Relaxed structures: Ni2AgCu3

In Ni2AgCu3, every Ni atom was replaced by Co, Rh or Pt. Each began in the structure of Ni2AgCu3, and the atoms and the lattice relaxed within its symmetry.

Ni2AgCu3 (Pm), relaxed in PBE (CP2K):
{"group": "Pm", "cell": {"a": 4.507, "b": 2.644, "c": 6.402, "beta": 91.03}, "sites": [["Ag", "1b", 0.1684, 0.5, 0.333], ["Cu", "1a", 0.3359, 0, 0.6846], ["Cu", "1a", 0.668, 0, 0.3269], ["Cu", "1b", 0.825, 0.5, 0.6706], ["Ni", "1a", 0.993, 0, 0.9873], ["Ni", "1b", 0.5097, 0.5, 0.9976]]}

Rh2AgCu3 (Pm), relaxed in PBE (CP2K):
{"group": "Pm", "cell": {"a": 4.664, "b": 2.714, "c": 6.593, "beta": 90.83}, "sites": [["Ag", "1b", 0.1665, 0.5, 0.3448], ["Cu", "1a", 0.3409, 0, 0.6745], ["Cu", "1a", 0.6672, 0, 0.3354], ["Cu", "1b", 0.8204, 0.5, 0.662], ["Rh", "1a", 0.9983, 0, 0.9843], ["Rh", "1b", 0.5066, 0.5, 0.999]]}

Pt2AgCu3 (Pm), relaxed in PBE (CP2K):
{"group": "Pm", "cell": {"a": 4.74, "b": 2.753, "c": 6.615, "beta": 90.75}, "sites": [["Ag", "1b", 0.1653, 0.5, 0.3491], ["Cu", "1a", 0.3447, 0, 0.6702], ["Cu", "1a", 0.6661, 0, 0.3383], ["Cu", "1b", 0.8188, 0.5, 0.6588], ["Pt", "1a", 0.0004, 0, 0.9856], ["Pt", "1b", 0.5047, 0.5, 0.9979]]}

Pt2AgCu3 (Pm), held on the lattice of Ni2AgCu3, relaxed in PBEsol (VASP):
{"group": "Pm", "cell": {"a": 4.409, "b": 2.589, "c": 6.257, "beta": 91.05}, "sites": [["Ag", "1b", 0.1647, 0.5, 0.3497], ["Cu", "1a", 0.3433, 0, 0.6667], ["Cu", "1a", 0.6658, 0, 0.343], ["Cu", "1b", 0.82, 0.5, 0.6558], ["Pt", "1a", 0.0012, 0, 0.9851], ["Pt", "1b", 0.505, 0.5, 0.9997]]}

Pt2AgCu3 (Pm), held on the lattice of Ni2AgCu3, relaxed in PBE (CP2K):
{"group": "Pm", "cell": {"a": 4.507, "b": 2.644, "c": 6.402, "beta": 91.03}, "sites": [["Ag", "1b", 0.1651, 0.5, 0.3494], ["Cu", "1a", 0.3431, 0, 0.6676], ["Cu", "1a", 0.666, 0, 0.3417], ["Cu", "1b", 0.8203, 0.5, 0.6564], ["Pt", "1a", 0.0008, 0, 0.9855], ["Pt", "1b", 0.5047, 0.5, 0.9994]]}
